Crystal record: LaInH6 (R-3m)

This crystal was built from LaRhH6 (R-3m) by replacing Rh by In.

The geometry is from r2SCAN (our DFT code, 500 eV cutoff) under symmetry constraints. Values from the hybrid HSE06 (our DFT code) and PBEsol (our DFT code) follow a separate relaxation.

Computing times, on virtual CPUs of a shared AMD EPYC server
Method | k-points | One run
r2SCAN (our DFT code) | 11×11×11 | 35 s on 1 CPU
r2SCAN (GPAW) | 11×11×11 | not given
PBEsol (our DFT code) | 11×11×11 | 22 s on 1 CPU
r2SCAN+rVV10 (our DFT code) | 11×11×11 | 19 s on 1 CPU
HSE06 (our DFT code) | 10×10×10 | 31 s on 6 CPUs
RPA@r2SCAN (VASP) | n/a | not given
One run is the wall time to compute the 8-atom cell from scratch, at fixed geometry with those k-points, plus any analysis of its bands, orbitals and charges, which differs between methods. The RPA's time for a cell covers about twenty starts of its program, on the primitive cell and several k-meshes, which count as one run.

A machine-learned potential finds that this structure, once disturbed, distorts and gains at least 84 meV per atom. HSE06 tends to make a metal's bands too wide and its moments too large, so a GGA is often nearer to measurement. The density of states is a broadened average over interpolated bands, and can be 20% or more from the value at the Fermi level itself.

Formation energy (eV/atom): r2SCAN gives −0.045, HSE06 gives −0.004, PBEsol gives −0.038
Volume per atom (Å³): r2SCAN gives 10.93, HSE06 gives 10.90, PBEsol gives 10.31
Density of states at E_F (states/eV per atom): r2SCAN gives 0.08, HSE06 gives 0.04, PBEsol gives 0.16
Highest phonon at Γ (cm⁻¹): HSE06 gives 1531, PBEsol gives 1378

It has no band gap in r2SCAN. It has none in HSE06 either.

At 0 K, r2SCAN finds almost no stiffness against one strain, though vdW-DF3-opt1 in the program Quantum ESPRESSO finds no imaginary vibration at the zone centre. The RPA's numerical error is about 5 meV per atom in a crystal with a clear gap and 15 in one without (40 in a magnetic metal), or at times three times that, so it doesn't resolve smaller differences. In RPA@r2SCAN (VASP), at the r2SCAN geometry, this crystal's formation energy from the elements is 0.081 eV/atom.

The crystal is trigonal (R-3m). Its primitive cell in fractional coordinates:
a, b, c = 5.357, 5.357, 5.357 Å; α, β, γ = 51.69°, 51.69°, 51.69°
H 0.4056 0.9488 0.4056
H 0.5944 0.0512 0.5944
H 0.4056 0.4056 0.9488
H 0.5944 0.5944 0.0512
H 0.9488 0.4056 0.4056
H 0.0512 0.5944 0.5944
In 0.5 0.5 0.5
La 0 0 0